Relaxed structures: MgMnGe

Films of MgMnGe with (001) faces were cut to different thicknesses. Each has the bulk's composition, and bare surfaces. The in-plane lattice was held at the bulk's, and all atoms relaxed.

The (001) surface of MgMnGe (P4/nmm), 6.4 Å film, spin-polarized, relaxed in PBEsol (VASP):
6
Lattice="3.8277 0 0 0 3.8277 0 0 0 17.2742" pbc="T T F"
Mg 0 1.914 6.565
Ge 1.914 0 7.059
Mn 0 0 8.637
Mn 1.914 1.914 8.637
Ge 0 1.914 10.215
Mg 1.914 0 10.71

The (001) surface of MgMnGe (P4/nmm), 12.9 Å film, spin-polarized, relaxed in PBEsol (VASP):
12
Lattice="3.8277 0 0 0 3.8277 0 0 0 23.7138" pbc="T T F"
Mg 0 1.914 6.577
Ge 1.914 0 7.072
Mn 0 0 8.639
Mn 1.914 1.914 8.639
Ge 0 1.914 10.162
Mg 1.914 0 10.775
Mg 0 1.914 12.939
Ge 1.914 0 13.552
Mn 0 0 15.075
Mn 1.914 1.914 15.075
Ge 0 1.914 16.642
Mg 1.914 0 17.136

The (001) surface of MgMnGe (P4/nmm), 19.3 Å film, spin-polarized, relaxed in PBEsol (VASP):
18
Lattice="3.8277 0 0 0 3.8277 0 0 0 30.1534" pbc="T T F"
Mg 0 1.914 6.577
Ge 1.914 0 7.072
Mn 0 0 8.639
Mn 1.914 1.914 8.639
Ge 0 1.914 10.164
Mg 1.914 0 10.778
Mg 0 1.914 12.943
Ge 1.914 0 13.554
Mn 0 0 15.077
Mn 1.914 1.914 15.077
Ge 0 1.914 16.599
Mg 1.914 0 17.21
Mg 0 1.914 19.375
Ge 1.914 0 19.99
Mn 0 0 21.515
Mn 1.914 1.914 21.515
Ge 0 1.914 23.082
Mg 1.914 0 23.576
